Relaxed structures: In3Al4P5As2

Shear strain was applied to In3Al4P5As2 between [001] and [010]. The strain is the decrease of the right angle between them, in hundredths of a radian. Indices refer to the conventional cell of the ordered crystal (Cm). Only the atoms relaxed in the strained cells.

In3Al4P5As2 (Cm), +1.2% shear strain between [001] and [010], relaxed in PBE (VASP):
14
Lattice="0.6645 -2.0259 6.7194 0.6888 2.034 6.7194 -12.2012 -0.0732 0" pbc="T T T"
In -12.185 -0.078 0.094
P -4.776 -0.026 0.576
Al -6.849 -0.046 1.794
P -11.212 -0.059 2.486
In -1.187 -0.013 3.848
As -6.348 -0.037 4.223
Al -8.243 -0.052 5.788
P -0.8 0.002 6.373
Al -2.817 -0.021 7.642
P -7.442 -0.042 8.069
Al -9.303 -0.056 9.62
As -2.035 -0.006 9.962
In -4.135 -0.037 11.542
P -8.767 -0.047 11.975

In3Al4P5As2 (Cm), +2.4% shear strain between [001] and [010], relaxed in PBE (VASP):
14
Lattice="0.6523 -2.0219 6.7194 0.701 2.0381 6.7194 -12.2012 -0.1464 0" pbc="T T T"
In -12.185 -0.155 0.094
P -4.776 -0.051 0.576
Al -6.849 -0.092 1.794
P -11.212 -0.118 2.486
In -1.187 -0.026 3.848
As -6.349 -0.074 4.223
Al -8.243 -0.104 5.788
P -0.8 0.004 6.373
Al -2.817 -0.042 7.642
P -7.442 -0.084 8.069
Al -9.303 -0.111 9.62
As -2.036 -0.012 9.962
In -4.135 -0.074 11.542
P -8.767 -0.093 11.975

In3Al4P5As2 (Cm), +3.6% shear strain between [001] and [010], relaxed in PBE (VASP):
14
Lattice="0.6401 -2.0178 6.7194 0.7132 2.0422 6.7194 -12.2012 -0.2196 0" pbc="T T T"
In -12.185 -0.232 0.094
P -4.776 -0.076 0.575
Al -6.849 -0.138 1.794
P -11.213 -0.177 2.486
In -1.187 -0.04 3.848
As -6.349 -0.112 4.222
Al -8.243 -0.156 5.788
P -0.8 0.006 6.373
Al -2.817 -0.063 7.642
P -7.442 -0.126 8.069
Al -9.303 -0.167 9.621
As -2.036 -0.018 9.962
In -4.135 -0.112 11.542
P -8.767 -0.139 11.975
